RuCu8 (I4/mmm)

This crystal was built from PtCu8 (I4/mmm) by replacing Pt by Ru.

r2SCAN: meta-GGA DFT (VASP), gave the structure
PET-OMat-S: machine-learned potential, relaxed for itself

Computing times, on virtual CPUs of a shared Intel Xeon server
Method | k-points | One run
r2SCAN (VASP) | 9×9×9 | not given
r2SCAN (GPAW) | 9×9×9 | 5 min on 8 CPUs
OFR2 (VASP) | 9×9×9 | not given
PET-OMat-S | n/a | under 1 s on 1 CPU
PBEsol+DMFT (w2dynamics) | 10×10×10 | not given
One run is the wall time to compute the 9-atom cell from scratch, at fixed geometry with those k-points, plus any analysis of its bands, orbitals and charges, which differs between methods. DMFT's k-points and times are for primitive cells, which can have fewer atoms, and one run covers its bands and all the iterations of its loop.

The density of states is a broadened average over interpolated bands, and can be 20% or more from the value at the Fermi level itself.

Formation energy (eV/atom): r2SCAN gives 0.134, PET-OMat-S gives 0.128
Volume per atom (Å³): r2SCAN gives 11.80, PET-OMat-S gives 12.14
Bulk modulus (GPa): PET-OMat-S gives 154
Density of states at E_F (states/eV per atom): r2SCAN gives 0.64

It has no band gap in r2SCAN, and the states at the Fermi level are mainly Cu d and Ru d. The tight-binding model GFN1-xTB disagrees on the volume per atom, giving 13.98 Å³. Dynamical mean-field theory (PBEsol+DMFT in w2dynamics; U = 4.7 eV and J = 0.62 eV on Ru d) describes the paramagnet at 600 K. Such results depend on U and J. The paramagnet is a Fermi liquid. It has a mass enhancement of 1.2 and no large unscreened d moment.

At 0 K, PET-OMat-S finds no imaginary vibration in a supercell of 72 atoms. In r2SCAN it is unstable against its elements.

{"space_group": "I4/mmm (No. 139)", "abc_angstrom": [7.653, 7.653, 3.626], "angles": [90, 90, 90], "sites": [["Cu", "8h", 0.3306, 0.3306, 0], ["Cu", "8i", 0, 0.3356, 0], ["Ru", "2a", 0, 0, 0]]}